Relaxed structures: PtSn2

In PtSn2, one Sn atom in 16 was replaced by Ti, Mo or Pd. All runs used one cell of 24 atoms, in which the atoms and the lattice relaxed.

Ti substituting for Sn in PtSn2 (Fm-3m), 1 in 16, relaxed in r2SCAN (VASP):
{"group": "F-43m", "cell": {"a": 12.904}, "sites": [["Pt", "16e", 0.1195, 0.1195, 0.1195], ["Pt", "16e", 0.1234, 0.1234, 0.6234], ["Sn", "4b", 0, 0, 0.5], ["Sn", "4c", 0.25, 0.25, 0.25], ["Sn", "4d", 0.25, 0.25, 0.75], ["Sn", "24f", 0, 0, 0.2454], ["Sn", "24g", 0.0015, 0.25, 0.25], ["Ti", "4a", 0, 0, 0]]}

Ti substituting for Sn in PtSn2 (Fm-3m), 1 in 16, relaxed in PBEsol (VASP):
{"group": "F-43m", "cell": {"a": 12.841}, "sites": [["Pt", "16e", 0.1198, 0.1198, 0.1198], ["Pt", "16e", 0.1234, 0.1234, 0.6234], ["Sn", "4b", 0, 0, 0.5], ["Sn", "4c", 0.25, 0.25, 0.25], ["Sn", "4d", 0.25, 0.25, 0.75], ["Sn", "24f", 0, 0, 0.2452], ["Sn", "24g", 0.0015, 0.25, 0.25], ["Ti", "4a", 0, 0, 0]]}

Mo substituting for Sn in PtSn2 (Fm-3m), 1 in 16, spin-polarized, relaxed in r2SCAN (VASP):
{"group": "F-43m", "cell": {"a": 12.909}, "sites": [["Mo", "4a", 0, 0, 0], ["Pt", "16e", 0.122, 0.122, 0.122], ["Pt", "16e", 0.1234, 0.1234, 0.6234], ["Sn", "4b", 0, 0, 0.5], ["Sn", "4c", 0.25, 0.25, 0.25], ["Sn", "4d", 0.25, 0.25, 0.75], ["Sn", "24f", 0, 0, 0.2442], ["Sn", "24g", 0.0007, 0.25, 0.25]]}

Mo substituting for Sn in PtSn2 (Fm-3m), 1 in 16, spin-polarized, relaxed in PBEsol (VASP):
{"group": "F-43m", "cell": {"a": 12.84}, "sites": [["Mo", "4a", 0, 0, 0], ["Pt", "16e", 0.1211, 0.1211, 0.1211], ["Pt", "16e", 0.1237, 0.1237, 0.6237], ["Sn", "4b", 0, 0, 0.5], ["Sn", "4c", 0.25, 0.25, 0.25], ["Sn", "4d", 0.25, 0.25, 0.75], ["Sn", "24f", 0, 0, 0.244], ["Sn", "24g", 0.0007, 0.25, 0.25]]}

Pd substituting for Sn in PtSn2 (Fm-3m), 1 in 16, relaxed in r2SCAN (VASP):
{"group": "F-43m", "cell": {"a": 12.881}, "sites": [["Pd", "4a", 0, 0, 0], ["Pt", "16e", 0.1241, 0.1241, 0.6241], ["Pt", "16e", 0.1297, 0.1297, 0.1297], ["Sn", "4b", 0, 0, 0.5], ["Sn", "4c", 0.25, 0.25, 0.25], ["Sn", "4d", 0.25, 0.25, 0.75], ["Sn", "24f", 0, 0, 0.2367], ["Sn", "24g", 0.0009, 0.25, 0.75]]}

Pd substituting for Sn in PtSn2 (Fm-3m), 1 in 16, relaxed in PBEsol (VASP):
{"group": "F-43m", "cell": {"a": 12.821}, "sites": [["Pd", "4a", 0, 0, 0], ["Pt", "16e", 0.124, 0.124, 0.624], ["Pt", "16e", 0.1293, 0.1293, 0.1293], ["Sn", "4b", 0, 0, 0.5], ["Sn", "4c", 0.25, 0.25, 0.25], ["Sn", "4d", 0.25, 0.25, 0.75], ["Sn", "24f", 0, 0, 0.2366], ["Sn", "24g", 0.0009, 0.25, 0.75]]}
